Relaxed structures: Cs5AuAs2

In Cs5AuAs2, a fraction x of the As atoms was replaced by P. Every composition used one cell of 8 atoms with 2 of these sites, and the atoms and the lattice relaxed.

Cs5AuAs2 (R-3m), relaxed in HSE06 (VASP):
{"group": "R-3m", "cell": {"a": 6.275, "c": 28.71}, "sites": [["As", "6c", 0, 0, 0.4127], ["Au", "3b", 0, 0, 0.5], ["Cs", "3a", 0, 0, 0], ["Cs", "6c", 0, 0, 0.1358], ["Cs", "6c", 0, 0, 0.2837]]}

Cs5AuAs2 (R-3m), relaxed in SOGGA11 (VASP):
{"group": "R-3m", "cell": {"a": 6.731, "c": 31.355}, "sites": [["As", "6c", 0, 0, 0.419], ["Au", "3b", 0, 0, 0.5], ["Cs", "3a", 0, 0, 0], ["Cs", "6c", 0, 0, 0.1356], ["Cs", "6c", 0, 0, 0.2768]]}

Cs5AuAsP (R3m), relaxed in PBEsol (VASP):
{"group": "R3m", "cell": {"a": 6.105, "c": 27.778}, "sites": [["As", "3a", 0, 0, 0.587], ["Au", "3a", 0, 0, 0.4966], ["Cs", "3a", 0, 0, 0.0008], ["Cs", "3a", 0, 0, 0.1363], ["Cs", "3a", 0, 0, 0.2852], ["Cs", "3a", 0, 0, 0.7178], ["Cs", "3a", 0, 0, 0.8649], ["P", "3a", 0, 0, 0.4114]]}

Cs5AuAsP (R3m), relaxed in r2SCAN (VASP):
{"group": "R3m", "cell": {"a": 6.218, "c": 28.195}, "sites": [["As", "3a", 0, 0, 0.5862], ["Au", "3a", 0, 0, 0.4965], ["Cs", "3a", 0, 0, 0.0008], ["Cs", "3a", 0, 0, 0.1375], ["Cs", "3a", 0, 0, 0.285], ["Cs", "3a", 0, 0, 0.718], ["Cs", "3a", 0, 0, 0.8639], ["P", "3a", 0, 0, 0.4121]]}

Cs5AuP2 (R-3m), relaxed in PBEsol (VASP):
{"group": "R-3m", "cell": {"a": 6.06, "c": 27.4}, "sites": [["Au", "3b", 0, 0, 0.5], ["Cs", "3a", 0, 0, 0], ["Cs", "6c", 0, 0, 0.1353], ["Cs", "6c", 0, 0, 0.2837], ["P", "6c", 0, 0, 0.4128]]}

Cs5AuP2 (R-3m), relaxed in r2SCAN (VASP):
{"group": "R-3m", "cell": {"a": 6.177, "c": 27.833}, "sites": [["Au", "3b", 0, 0, 0.5], ["Cs", "3a", 0, 0, 0], ["Cs", "6c", 0, 0, 0.1365], ["Cs", "6c", 0, 0, 0.2835], ["P", "6c", 0, 0, 0.4136]]}
